Relaxed structures: La2W2O9

In La2W2O9, one W atom in 4 (6-fold site) was replaced by Cd, Sn or Te. All runs used one cell of 26 atoms, in which the atoms and the lattice relaxed.

La2W2O9 (P-1), relaxed in HISS:
{"group": "P-1", "cell": {"a": 7.008, "b": 7.279, "c": 7.288, "alpha": 70.19, "beta": 83.46, "gamma": 84.96}, "sites": [["La", "2i", 0.1235, 0.4099, 0.2728], ["La", "2i", 0.3414, 0.8492, 0.7427], ["O", "2i", 0.0113, 0.0955, 0.2294], ["O", "2i", 0.1572, 0.3573, 0.6487], ["O", "2i", 0.1587, 0.7492, 0.4899], ["O", "2i", 0.1831, 0.5262, 0.9038], ["O", "2i", 0.2263, 0.8193, 0.0903], ["O", "2i", 0.3148, 0.0886, 0.415], ["O", "2i", 0.3562, 0.1962, 0.0534], ["O", "2i", 0.4791, 0.4665, 0.2893], ["O", "2i", 0.4866, 0.1542, 0.7255], ["W", "2i", 0.2236, 0.9391, 0.2703], ["W", "2i", 0.3438, 0.3545, 0.7976]]}

Cd substituting for W (6-fold site) in La2W2O9 (P-1), 1 in 4, spin-polarized, relaxed in HSE06:
26
Lattice="-7.0259 -0.0201 0.0595 -0.7548 -2.4851 -6.8657 -0.615 -7.5786 0.042" pbc="T T T"
O -5.663 -8.275 -6.448
O -6.285 -4.217 -6.269
O -2.328 -6.22 -6.205
W -3.214 -4.656 -5.424
Cd -5.991 -2.372 -5.273
O -1.185 -8.515 -5.189
La -3.577 -8.196 -5.044
La -7.128 -6.276 -4.957
O -3.866 -2.999 -4.973
O -4.52 -5.722 -4.82
O -1.745 -4.458 -4.391
O -5.822 -8.109 -3.755
O -1.987 -6.972 -3.232
O -6.494 -3.009 -3.225
O -2.605 -1.679 -2.826
O -6.556 -5.578 -2.509
O -3.837 -4.311 -1.952
O -4.456 -7.118 -1.783
La -1.287 -3.739 -1.84
La -4.831 -1.915 -1.774
W -2.354 -7.86 -1.74
O -0.254 -1.259 -1.522
W -5.142 -5.388 -1.377
O -6.155 -3.937 -0.654
O -2.181 -6.606 -0.45
O -2.656 -1.683 -0.364

Cd substituting for W (6-fold site) in La2W2O9 (P-1), 1 in 4, spin-polarized, relaxed in PBEsol:
26
Lattice="-6.9758 0.0003 0.0787 -0.7231 -2.4081 -6.8136 -0.5889 -7.4216 0.0696" pbc="T T T"
O -5.559 -8.057 -6.376
O -6.214 -4.026 -6.197
O -2.258 -6.093 -6.142
W -3.174 -4.553 -5.387
O -1.113 -8.287 -5.109
Cd -5.982 -2.28 -5.113
La -3.497 -8.006 -4.938
La -7.008 -6.088 -4.874
O -3.866 -2.889 -4.944
O -4.455 -5.64 -4.72
O -1.715 -4.272 -4.351
O -5.916 -8.037 -3.735
O -1.954 -6.718 -3.182
O -6.324 -3.178 -3.177
O -2.56 -1.642 -2.836
O -6.537 -5.517 -2.397
O -3.743 -4.17 -1.923
La -1.269 -3.616 -1.856
O -4.34 -6.945 -1.769
La -4.835 -1.831 -1.768
W -2.322 -7.648 -1.701
O -0.236 -1.225 -1.523
W -5.062 -5.232 -1.33
O -6.067 -3.744 -0.63
O -2.137 -6.43 -0.361
O -2.623 -1.657 -0.388

Cd substituting for W (6-fold site) in La2W2O9 (P-1), 1 in 4, spin-polarized, relaxed in r2SCAN:
26
Lattice="-7.0363 0.0077 0.0682 -0.7376 -2.4526 -6.8596 -0.5861 -7.5101 0.0514" pbc="T T T"
O -5.612 -8.231 -6.462
O -6.268 -4.085 -6.272
O -2.311 -6.139 -6.19
W -3.21 -4.579 -5.415
O -1.167 -8.436 -5.174
Cd -6.014 -2.3 -5.174
La -3.561 -8.095 -5.004
La -7.096 -6.165 -4.938
O -3.898 -2.936 -4.919
O -4.517 -5.664 -4.8
O -1.736 -4.354 -4.385
O -5.87 -8.079 -3.783
O -1.926 -6.879 -3.244
O -6.456 -3.115 -3.192
O -2.561 -1.669 -2.82
O -6.56 -5.549 -2.478
O -3.807 -4.239 -1.952
O -4.387 -7.033 -1.843
La -1.282 -3.746 -1.832
La -4.841 -1.874 -1.79
W -2.299 -7.765 -1.734
O -0.226 -1.221 -1.481
W -5.112 -5.326 -1.37
O -6.125 -3.872 -0.626
O -2.143 -6.465 -0.461
O -2.658 -1.605 -0.349

Cd substituting for W (6-fold site) in La2W2O9 (P-1), 1 in 4, spin-polarized, relaxed in r2SCAN+D3(BJ):
26
Lattice="-7.0156 0.0208 0.0656 -0.7331 -2.446 -6.8292 -0.5704 -7.4721 0.0434" pbc="T T T"
O -5.569 -8.215 -6.449
O -6.236 -4.07 -6.254
O -2.309 -6.094 -6.169
W -3.2 -4.538 -5.381
O -1.168 -8.407 -5.199
Cd -6.018 -2.291 -5.152
La -3.543 -8.045 -4.982
La -7.071 -6.128 -4.927
O -3.899 -2.909 -4.856
O -4.506 -5.63 -4.772
O -1.721 -4.317 -4.364
O -5.854 -8.036 -3.779
O -1.901 -6.845 -3.253
O -6.437 -3.105 -3.175
O -2.524 -1.672 -2.797
O -6.542 -5.534 -2.473
O -3.788 -4.211 -1.958
O -4.354 -6.996 -1.874
La -1.276 -3.774 -1.819
La -4.813 -1.866 -1.795
W -2.257 -7.721 -1.731
W -5.086 -5.307 -1.377
O -7.212 -1.173 -1.384
O -6.101 -3.859 -0.623
O -2.112 -6.383 -0.489
O -2.651 -1.541 -0.331

Cd substituting for W (6-fold site) in La2W2O9 (P-1), 1 in 4, spin-polarized, relaxed in HISS:
26
Lattice="-7.0115 -0.0168 0.0452 -0.7659 -2.4945 -6.8492 -0.6104 -7.5584 0.0227" pbc="T T T"
O -5.656 -8.263 -6.453
O -6.3 -4.23 -6.271
O -2.34 -6.198 -6.194
W -3.219 -4.643 -5.41
Cd -5.972 -2.383 -5.311
O -1.184 -8.523 -5.217
La -3.569 -8.181 -5.054
La -7.125 -6.268 -4.961
O -3.87 -2.997 -4.949
O -4.521 -5.706 -4.819
O -1.755 -4.452 -4.381
O -5.812 -8.082 -3.769
O -6.488 -2.998 -3.264
O -1.988 -6.964 -3.245
O -2.598 -1.678 -2.813
O -6.534 -5.596 -2.517
O -3.835 -4.31 -1.975
La -1.296 -3.755 -1.852
W -2.35 -7.835 -1.751
O -4.429 -7.105 -1.781
La -4.829 -1.924 -1.784
O -0.269 -1.257 -1.511
W -5.128 -5.387 -1.397
O -6.137 -3.939 -0.689
O -2.162 -6.565 -0.487
O -2.663 -1.651 -0.351

Sn substituting for W (6-fold site) in La2W2O9 (P-1), 1 in 4, spin-polarized, relaxed in HSE06:
26
Lattice="-7.0873 0.0299 0.0671 -0.7379 -2.5195 -6.8972 -0.5684 -7.3215 -0.0907" pbc="T T T"
O -5.628 -8.268 -6.595
O -2.259 -6.079 -6.293
O -6.322 -3.938 -6.237
W -3.198 -4.607 -5.495
O -8.113 -8.444 -5.379
La -3.42 -8.059 -5.155
Sn -5.917 -2.356 -5.195
La -7.087 -6.035 -5.079
O -4.438 -5.744 -4.877
O -3.963 -2.965 -4.93
O -1.756 -4.269 -4.478
O -6.094 -8.116 -3.986
O -1.941 -6.738 -3.43
O -6.454 -3 -3.314
O -2.662 -1.649 -2.82
O -6.551 -5.411 -2.588
O -4.372 -6.837 -1.955
O -3.854 -4.087 -1.983
W -2.343 -7.553 -1.905
La -1.297 -3.653 -1.928
La -4.982 -1.738 -1.663
O -0.361 -1.289 -1.55
W -5.145 -5.192 -1.468
O -2.091 -6.233 -0.671
O -6.151 -3.782 -0.666
O -2.72 -1.504 -0.331

Sn substituting for W (6-fold site) in La2W2O9 (P-1), 1 in 4, spin-polarized, relaxed in PBEsol:
26
Lattice="-7.0183 0.0502 0.0534 -0.7364 -2.4999 -6.8594 -0.542 -7.293 -0.0825" pbc="T T T"
O -5.543 -8.226 -6.553
O -2.235 -6.029 -6.276
O -6.278 -3.926 -6.216
W -3.179 -4.565 -5.454
O -8.043 -8.345 -5.382
La -3.351 -8.014 -5.148
La -7.027 -5.996 -5.056
Sn -5.934 -2.324 -5.143
O -3.954 -2.93 -4.881
O -4.415 -5.723 -4.833
O -1.722 -4.231 -4.434
O -5.985 -8.031 -3.933
O -1.896 -6.701 -3.445
O -6.393 -2.961 -3.262
O -2.614 -1.661 -2.821
O -6.509 -5.397 -2.58
O -4.31 -6.817 -1.974
O -3.785 -4.061 -1.998
W -2.293 -7.523 -1.903
La -1.258 -3.651 -1.931
La -4.908 -1.75 -1.666
W -5.083 -5.164 -1.461
O -0.314 -1.265 -1.524
O -2.055 -6.16 -0.679
O -6.079 -3.746 -0.66
O -2.695 -1.46 -0.336

Sn substituting for W (6-fold site) in La2W2O9 (P-1), 1 in 4, spin-polarized, relaxed in r2SCAN:
26
Lattice="-7.0945 0.0485 0.0639 -0.7352 -2.5195 -6.9013 -0.5498 -7.31 -0.0967" pbc="T T T"
O -5.595 -8.282 -6.61
O -2.259 -6.051 -6.309
O -6.331 -3.93 -6.25
W -3.205 -4.58 -5.493
O -8.101 -8.404 -5.401
La -3.385 -8.051 -5.179
Sn -5.95 -2.346 -5.185
La -7.086 -5.999 -5.089
O -4.443 -5.738 -4.879
O -3.995 -2.957 -4.889
O -1.749 -4.23 -4.484
O -6.088 -8.077 -3.985
O -1.914 -6.711 -3.456
O -6.463 -3.001 -3.306
O -2.643 -1.654 -2.82
O -6.555 -5.416 -2.593
O -4.347 -6.821 -2
O -3.841 -4.071 -1.993
W -2.31 -7.537 -1.924
La -1.288 -3.698 -1.933
La -4.976 -1.738 -1.666
W -5.131 -5.189 -1.474
O -0.341 -1.276 -1.542
O -2.063 -6.176 -0.704
O -6.144 -3.778 -0.665
O -2.729 -1.443 -0.317

Sn substituting for W (6-fold site) in La2W2O9 (P-1), 1 in 4, spin-polarized, relaxed in r2SCAN+D3(BJ):
26
Lattice="-7.0713 0.0549 0.0617 -0.7324 -2.5112 -6.8751 -0.5413 -7.2853 -0.0973" pbc="T T T"
O -5.566 -8.26 -6.591
O -2.255 -6.024 -6.288
O -6.306 -3.92 -6.229
W -3.193 -4.556 -5.465
O -8.079 -8.374 -5.4
La -3.378 -8.017 -5.157
Sn -5.94 -2.336 -5.166
La -7.059 -5.974 -5.071
O -4.43 -5.715 -4.85
O -3.988 -2.941 -4.853
O -1.734 -4.203 -4.466
O -6.067 -8.044 -3.972
O -1.899 -6.683 -3.452
O -6.443 -2.989 -3.291
O -2.62 -1.654 -2.808
O -6.538 -5.405 -2.586
O -4.322 -6.798 -2.009
O -3.824 -4.054 -1.999
W -2.287 -7.508 -1.916
La -1.284 -3.699 -1.923
La -4.952 -1.733 -1.665
W -5.111 -5.173 -1.477
O -0.325 -1.263 -1.526
O -2.045 -6.135 -0.706
O -6.12 -3.765 -0.663
O -2.719 -1.416 -0.31

Sn substituting for W (6-fold site) in La2W2O9 (P-1), 1 in 4, spin-polarized, relaxed in HISS:
26
Lattice="-7.0793 0.0309 0.0323 -0.7702 -2.5022 -6.864 -0.5669 -7.2963 -0.084" pbc="T T T"
O -5.701 -8.255 -6.61
O -2.303 -6.045 -6.256
O -6.332 -3.896 -6.202
W -3.207 -4.567 -5.464
O -1.141 -8.522 -5.448
Sn -5.924 -2.326 -5.168
La -3.538 -7.994 -5.099
La -7.084 -6.021 -5.068
O -4.467 -5.674 -4.856
O -3.983 -2.946 -4.913
O -1.786 -4.263 -4.432
O -6.005 -8.095 -4.028
O -1.925 -6.752 -3.449
O -6.492 -3.017 -3.306
O -2.653 -1.643 -2.797
O -6.549 -5.402 -2.607
O -4.34 -6.789 -1.979
O -3.873 -4.054 -1.994
W -2.322 -7.526 -1.906
La -1.34 -3.686 -1.877
La -4.97 -1.703 -1.683
O -0.341 -1.262 -1.554
W -5.152 -5.172 -1.5
O -2.082 -6.161 -0.726
O -6.146 -3.775 -0.686
O -2.677 -1.463 -0.327

Te substituting for W (6-fold site) in La2W2O9 (P-1), 1 in 4, relaxed in HSE06:
26
Lattice="-7.0408 0.0002 -0.0177 -0.8254 -2.4348 -6.8939 -0.5956 -7.2358 -0.0347" pbc="T T T"
O -5.761 -8.202 -6.557
O -2.325 -5.984 -6.268
O -6.397 -3.589 -6.246
W -3.294 -4.546 -5.555
O -8.113 -8.354 -5.374
La -3.421 -7.998 -5.147
La -7.119 -5.969 -5.06
Te -6.019 -2.192 -5.08
O -4.161 -2.882 -4.964
O -4.565 -5.642 -4.943
O -1.9 -4.1 -4.517
O -5.866 -7.999 -4.069
O -6.472 -3.07 -3.496
O -1.971 -6.568 -3.398
O -2.614 -1.658 -2.857
O -6.6 -5.528 -2.446
O -3.89 -4.089 -2.026
La -1.299 -3.595 -2
W -2.37 -7.432 -1.897
O -4.354 -6.805 -1.942
La -4.967 -1.732 -1.785
O -0.36 -1.258 -1.565
W -5.175 -5.178 -1.43
O -2.165 -6.144 -0.651
O -6.091 -3.691 -0.666
O -2.734 -1.511 -0.364

Te substituting for W (6-fold site) in La2W2O9 (P-1), 1 in 4, relaxed in PBEsol:
26
Lattice="-7.0116 0.012 -0.0207 -0.8209 -2.4063 -6.8486 -0.581 -7.1907 -0.0218" pbc="T T T"
O -5.702 -8.119 -6.499
O -2.295 -5.938 -6.23
O -6.367 -3.592 -6.215
W -3.264 -4.493 -5.501
O -8.096 -8.273 -5.361
La -3.414 -7.908 -5.101
La -7.079 -5.892 -5.016
Te -6.012 -2.165 -5.044
O -4.541 -5.601 -4.877
O -4.127 -2.842 -4.899
O -1.852 -4.05 -4.467
O -5.848 -7.908 -4.005
O -1.955 -6.511 -3.401
O -6.445 -3.071 -3.449
O -2.594 -1.66 -2.854
O -6.6 -5.502 -2.429
O -3.863 -4.041 -2.039
La -1.3 -3.589 -1.955
W -2.339 -7.38 -1.88
O -4.327 -6.764 -1.944
La -4.931 -1.73 -1.776
O -0.334 -1.25 -1.547
W -5.152 -5.137 -1.425
O -6.072 -3.647 -0.656
O -2.15 -6.056 -0.645
O -2.717 -1.485 -0.369

Te substituting for W (6-fold site) in La2W2O9 (P-1), 1 in 4, relaxed in r2SCAN:
26
Lattice="-7.0702 0.018 -0.0161 -0.8211 -2.4312 -6.8997 -0.5797 -7.1976 -0.0459" pbc="T T T"
O -5.733 -8.192 -6.575
O -2.316 -5.942 -6.285
O -6.417 -3.597 -6.248
W -3.295 -4.509 -5.558
O -8.13 -8.304 -5.42
La -3.411 -7.964 -5.165
La -7.118 -5.886 -5.063
Te -6.052 -2.184 -5.077
O -4.564 -5.627 -4.942
O -4.192 -2.872 -4.919
O -1.893 -4.034 -4.531
O -5.894 -7.939 -4.072
O -6.513 -3.085 -3.497
O -1.948 -6.515 -3.433
O -2.605 -1.656 -2.858
O -6.622 -5.536 -2.434
O -4.332 -6.756 -1.991
O -3.902 -4.045 -2.042
La -1.314 -3.632 -1.982
W -2.344 -7.382 -1.921
La -4.985 -1.713 -1.79
O -0.352 -1.25 -1.551
W -5.182 -5.154 -1.435
O -2.146 -6.05 -0.696
O -6.109 -3.67 -0.663
O -2.753 -1.447 -0.352

Te substituting for W (6-fold site) in La2W2O9 (P-1), 1 in 4, relaxed in r2SCAN+D3(BJ):
26
Lattice="-7.0533 0.0247 -0.0137 -0.8146 -2.4234 -6.8721 -0.5714 -7.1636 -0.0501" pbc="T T T"
O -5.698 -8.172 -6.555
O -2.305 -5.909 -6.266
O -6.395 -3.592 -6.221
W -3.281 -4.48 -5.529
O -8.106 -8.266 -5.417
La -3.395 -7.925 -5.149
Te -6.04 -2.174 -5.054
La -7.091 -5.843 -5.041
O -4.546 -5.604 -4.915
O -4.185 -2.859 -4.876
O -1.877 -4 -4.513
O -5.882 -7.893 -4.056
O -6.499 -3.078 -3.477
O -1.934 -6.481 -3.436
O -2.589 -1.653 -2.845
O -6.609 -5.524 -2.421
O -4.308 -6.721 -2.006
O -3.889 -4.018 -2.042
La -1.312 -3.635 -1.966
W -2.323 -7.344 -1.92
La -4.969 -1.703 -1.783
O -0.343 -1.242 -1.535
W -5.164 -5.132 -1.435
O -2.132 -5.995 -0.709
O -6.091 -3.655 -0.657
O -2.749 -1.413 -0.344

Te substituting for W (6-fold site) in La2W2O9 (P-1), 1 in 4, relaxed in HISS:
26
Lattice="-7.0251 0.0175 -0.009 -0.8091 -2.444 -6.8724 -0.5764 -7.187 -0.0623" pbc="T T T"
O -5.712 -8.224 -6.572
O -2.308 -5.932 -6.267
O -6.364 -3.594 -6.197
W -3.272 -4.513 -5.536
O -8.06 -8.321 -5.392
La -3.379 -7.966 -5.164
Te -5.996 -2.191 -5.053
La -7.074 -5.905 -5.041
O -4.53 -5.623 -4.946
O -4.162 -2.884 -4.918
O -1.889 -4.069 -4.504
O -5.832 -7.953 -4.094
O -6.457 -3.047 -3.477
O -1.941 -6.543 -3.433
O -2.598 -1.648 -2.833
O -6.564 -5.507 -2.447
O -4.307 -6.743 -1.987
O -3.878 -4.046 -2.016
La -1.299 -3.624 -1.984
W -2.337 -7.379 -1.923
La -4.958 -1.708 -1.774
O -0.357 -1.243 -1.545
W -5.147 -5.149 -1.438
O -2.127 -6.046 -0.725
O -6.065 -3.686 -0.662
O -2.726 -1.429 -0.343
